Relaxed structures: KLaS2

A uniaxial stress strained KLaS2 along [1-100]. Positive strain is tensile. The atoms and the rest of the lattice relaxed, so that the only stress is the imposed one.

KLaS2 (R-3m), relaxed in r2SCAN (our DFT code):
{"group": "R-3m", "cell": {"a": 4.291, "c": 21.952}, "sites": [["K", "3a", 0, 0, 0], ["La", "3b", 0, 0, 0.5], ["S", "6c", 0, 0, 0.2367]]}

KLaS2 (R-3m), relaxed in SOGGA (VASP):
{"group": "R-3m", "cell": {"a": 4.228, "c": 21.645}, "sites": [["K", "3a", 0, 0, 0], ["La", "3b", 0, 0, 0.5], ["S", "6c", 0, 0, 0.2363]]}

KLaS2 (R-3m), relaxed in revTPSS (VASP):
{"group": "R-3m", "cell": {"a": 4.285, "c": 22.067}, "sites": [["K", "3a", 0, 0, 0], ["La", "3b", 0, 0, 0.5], ["S", "6c", 0, 0, 0.2362]]}

KLaS2 (R-3m), relaxed in PBEsol+D3 (SIESTA):
{"group": "R-3m", "cell": {"a": 4.229, "c": 21.667}, "sites": [["K", "3a", 0, 0, 0], ["La", "3b", 0, 0, 0.5], ["S", "6c", 0, 0, 0.2372]]}

KLaS2 (R-3m), -3% uniaxial strain along [1-100], relaxed in r2SCAN (our DFT code):
{"group": "C2/m", "cell": {"a": 7.209, "b": 4.327, "c": 7.794, "beta": 108.71}, "sites": [["K", "2a", 0, 0, 0], ["La", "2d", 0, 0.5, 0.5], ["S", "4i", 0.2364, 0, 0.7114]]}

KLaS2 (R-3m), -3% uniaxial strain along [1-100], relaxed in PBEsol (our DFT code):
{"group": "C2/m", "cell": {"a": 7.129, "b": 4.279, "c": 7.704, "beta": 108.77}, "sites": [["K", "2a", 0, 0, 0], ["La", "2d", 0, 0.5, 0.5], ["S", "4i", 0.2359, 0, 0.7107]]}

KLaS2 (R-3m), -3% uniaxial strain along [1-100], relaxed in SOGGA (VASP):
{"group": "C2/m", "cell": {"a": 7.104, "b": 4.264, "c": 7.691, "beta": 108.77}, "sites": [["K", "2a", 0, 0, 0], ["La", "2d", 0, 0.5, 0.5], ["S", "4i", 0.2357, 0, 0.7104]]}

KLaS2 (R-3m), -3% uniaxial strain along [1-100], relaxed in revTPSS (VASP):
{"group": "C2/m", "cell": {"a": 7.199, "b": 4.32, "c": 7.829, "beta": 108.63}, "sites": [["K", "2a", 0, 0, 0], ["La", "2d", 0, 0.5, 0.5], ["S", "4i", 0.2357, 0, 0.7099]]}

KLaS2 (R-3m), -3% uniaxial strain along [1-100], relaxed in HSE06 (our DFT code):
{"group": "C2/m", "cell": {"a": 7.196, "b": 4.318, "c": 7.813, "beta": 108.57}, "sites": [["K", "2a", 0, 0, 0], ["La", "2d", 0, 0.5, 0.5], ["S", "4i", 0.2356, 0, 0.7097]]}

KLaS2 (R-3m), -3% uniaxial strain along [1-100], relaxed in PBEsol+D3 (SIESTA):
{"group": "C2/m", "cell": {"a": 7.105, "b": 4.264, "c": 7.695, "beta": 108.79}, "sites": [["K", "2a", 0, 0, 0], ["La", "2d", 0, 0.5, 0.5], ["S", "4i", 0.2369, 0, 0.7131]]}

KLaS2 (R-3m), -1.5% uniaxial strain along [1-100], relaxed in r2SCAN (our DFT code):
{"group": "C2/m", "cell": {"a": 7.321, "b": 4.308, "c": 7.758, "beta": 108.67}, "sites": [["K", "2a", 0, 0, 0], ["La", "2d", 0, 0.5, 0.5], ["S", "4i", 0.2365, 0, 0.7108]]}

KLaS2 (R-3m), -1.5% uniaxial strain along [1-100], relaxed in PBEsol (our DFT code):
{"group": "C2/m", "cell": {"a": 7.239, "b": 4.26, "c": 7.666, "beta": 108.7}, "sites": [["K", "2a", 0, 0, 0], ["La", "2d", 0, 0.5, 0.5], ["S", "4i", 0.2361, 0, 0.7101]]}

KLaS2 (R-3m), -1.5% uniaxial strain along [1-100], relaxed in SOGGA (VASP):
{"group": "C2/m", "cell": {"a": 7.214, "b": 4.246, "c": 7.652, "beta": 108.7}, "sites": [["K", "2a", 0, 0, 0], ["La", "2d", 0, 0.5, 0.5], ["S", "4i", 0.236, 0, 0.7097]]}

KLaS2 (R-3m), -1.5% uniaxial strain along [1-100], relaxed in revTPSS (VASP):
{"group": "C2/m", "cell": {"a": 7.311, "b": 4.302, "c": 7.793, "beta": 108.57}, "sites": [["K", "2a", 0, 0, 0], ["La", "2d", 0, 0.5, 0.5], ["S", "4i", 0.2359, 0, 0.7092]]}

KLaS2 (R-3m), -1.5% uniaxial strain along [1-100], relaxed in HSE06 (our DFT code):
{"group": "C2/m", "cell": {"a": 7.307, "b": 4.299, "c": 7.78, "beta": 108.55}, "sites": [["K", "2a", 0, 0, 0], ["La", "2d", 0, 0.5, 0.5], ["S", "4i", 0.2359, 0, 0.7091]]}

KLaS2 (R-3m), -1.5% uniaxial strain along [1-100], relaxed in PBEsol+D3 (SIESTA):
{"group": "C2/m", "cell": {"a": 7.215, "b": 4.245, "c": 7.658, "beta": 108.69}, "sites": [["K", "2a", 0, 0, 0], ["La", "2d", 0, 0.5, 0.5], ["S", "4i", 0.237, 0, 0.7124]]}

KLaS2 (R-3m), +1.5% uniaxial strain along [1-100], relaxed in r2SCAN (our DFT code):
{"group": "C2/m", "cell": {"a": 7.544, "b": 4.276, "c": 7.696, "beta": 108.81}, "sites": [["K", "2a", 0, 0, 0], ["La", "2d", 0, 0.5, 0.5], ["S", "4i", 0.2369, 0, 0.7095]]}

KLaS2 (R-3m), +1.5% uniaxial strain along [1-100], relaxed in PBEsol (our DFT code):
{"group": "C2/m", "cell": {"a": 7.46, "b": 4.228, "c": 7.6, "beta": 108.81}, "sites": [["K", "2a", 0, 0, 0], ["La", "2d", 0, 0.5, 0.5], ["S", "4i", 0.2368, 0, 0.7087]]}

KLaS2 (R-3m), +1.5% uniaxial strain along [1-100], relaxed in SOGGA (VASP):
{"group": "C2/m", "cell": {"a": 7.433, "b": 4.213, "c": 7.584, "beta": 108.77}, "sites": [["K", "2a", 0, 0, 0], ["La", "2d", 0, 0.5, 0.5], ["S", "4i", 0.2367, 0, 0.7083]]}

KLaS2 (R-3m), +1.5% uniaxial strain along [1-100], relaxed in revTPSS (VASP):
{"group": "C2/m", "cell": {"a": 7.533, "b": 4.269, "c": 7.731, "beta": 108.68}, "sites": [["K", "2a", 0, 0, 0], ["La", "2d", 0, 0.5, 0.5], ["S", "4i", 0.2365, 0, 0.7078]]}

KLaS2 (R-3m), +1.5% uniaxial strain along [1-100], relaxed in HSE06 (our DFT code):
{"group": "C2/m", "cell": {"a": 7.529, "b": 4.267, "c": 7.724, "beta": 108.74}, "sites": [["K", "2a", 0, 0, 0], ["La", "2d", 0, 0.5, 0.5], ["S", "4i", 0.2365, 0, 0.7078]]}

KLaS2 (R-3m), +1.5% uniaxial strain along [1-100], relaxed in PBEsol+D3 (SIESTA):
{"group": "C2/m", "cell": {"a": 7.435, "b": 4.214, "c": 7.59, "beta": 108.75}, "sites": [["K", "2a", 0, 0, 0], ["La", "2d", 0, 0.5, 0.5], ["S", "4i", 0.2375, 0, 0.711]]}

KLaS2 (R-3m), +3% uniaxial strain along [1-100], relaxed in r2SCAN (our DFT code):
{"group": "C2/m", "cell": {"a": 7.655, "b": 4.263, "c": 7.67, "beta": 109.0}, "sites": [["K", "2a", 0, 0, 0], ["La", "2d", 0, 0.5, 0.5], ["S", "4i", 0.2371, 0, 0.7089]]}

KLaS2 (R-3m), +3% uniaxial strain along [1-100], relaxed in PBEsol (our DFT code):
{"group": "C2/m", "cell": {"a": 7.57, "b": 4.214, "c": 7.572, "beta": 108.97}, "sites": [["K", "2a", 0, 0, 0], ["La", "2d", 0, 0.5, 0.5], ["S", "4i", 0.2371, 0, 0.7079]]}

KLaS2 (R-3m), +3% uniaxial strain along [1-100], relaxed in SOGGA (VASP):
{"group": "C2/m", "cell": {"a": 7.543, "b": 4.199, "c": 7.554, "beta": 108.92}, "sites": [["K", "2a", 0, 0, 0], ["La", "2d", 0, 0.5, 0.5], ["S", "4i", 0.237, 0, 0.7075]]}

KLaS2 (R-3m), +3% uniaxial strain along [1-100], relaxed in revTPSS (VASP):
{"group": "C2/m", "cell": {"a": 7.645, "b": 4.256, "c": 7.705, "beta": 108.86}, "sites": [["K", "2a", 0, 0, 0], ["La", "2d", 0, 0.5, 0.5], ["S", "4i", 0.2367, 0, 0.7071]]}

KLaS2 (R-3m), +3% uniaxial strain along [1-100], relaxed in HSE06 (our DFT code):
{"group": "C2/m", "cell": {"a": 7.641, "b": 4.254, "c": 7.701, "beta": 108.95}, "sites": [["K", "2a", 0, 0, 0], ["La", "2d", 0, 0.5, 0.5], ["S", "4i", 0.2367, 0, 0.7071]]}

KLaS2 (R-3m), +3% uniaxial strain along [1-100], relaxed in PBEsol+D3 (SIESTA):
{"group": "C2/m", "cell": {"a": 7.545, "b": 4.2, "c": 7.559, "beta": 108.88}, "sites": [["K", "2a", 0, 0, 0], ["La", "2d", 0, 0.5, 0.5], ["S", "4i", 0.2379, 0, 0.7103]]}

KLaS2 (R-3m), +3% uniaxial strain along [1-100], other dimensions held, relaxed in r2SCAN (our DFT code):
{"group": "C2/m", "cell": {"a": 7.655, "b": 4.291, "c": 7.748, "beta": 109.23}, "sites": [["K", "2a", 0, 0, 0], ["La", "2d", 0, 0.5, 0.5], ["S", "4i", 0.2372, 0, 0.7072]]}

KLaS2 (R-3m), +3% uniaxial strain along [1-100], other dimensions held, relaxed in PBEsol (our DFT code):
{"group": "C2/m", "cell": {"a": 7.57, "b": 4.243, "c": 7.655, "beta": 109.24}, "sites": [["K", "2a", 0, 0, 0], ["La", "2d", 0, 0.5, 0.5], ["S", "4i", 0.2372, 0, 0.7062]]}

KLaS2 (R-3m), +3% uniaxial strain along [1-100], other dimensions held, relaxed in SOGGA (VASP):
{"group": "C2/m", "cell": {"a": 7.543, "b": 4.228, "c": 7.64, "beta": 109.21}, "sites": [["K", "2a", 0, 0, 0], ["La", "2d", 0, 0.5, 0.5], ["S", "4i", 0.2372, 0, 0.7057]]}

KLaS2 (R-3m), +3% uniaxial strain along [1-100], other dimensions held, relaxed in revTPSS (VASP):
{"group": "C2/m", "cell": {"a": 7.645, "b": 4.285, "c": 7.783, "beta": 109.11}, "sites": [["K", "2a", 0, 0, 0], ["La", "2d", 0, 0.5, 0.5], ["S", "4i", 0.2368, 0, 0.7054]]}

KLaS2 (R-3m), +3% uniaxial strain along [1-100], other dimensions held, relaxed in HSE06 (our DFT code):
{"group": "C2/m", "cell": {"a": 7.641, "b": 4.283, "c": 7.772, "beta": 109.13}, "sites": [["K", "2a", 0, 0, 0], ["La", "2d", 0, 0.5, 0.5], ["S", "4i", 0.2367, 0, 0.7055]]}

KLaS2 (R-3m), +3% uniaxial strain along [1-100], other dimensions held, relaxed in PBEsol+D3 (SIESTA):
{"group": "C2/m", "cell": {"a": 7.545, "b": 4.229, "c": 7.648, "beta": 109.2}, "sites": [["K", "2a", 0, 0, 0], ["La", "2d", 0, 0.5, 0.5], ["S", "4i", 0.2382, 0, 0.7085]]}
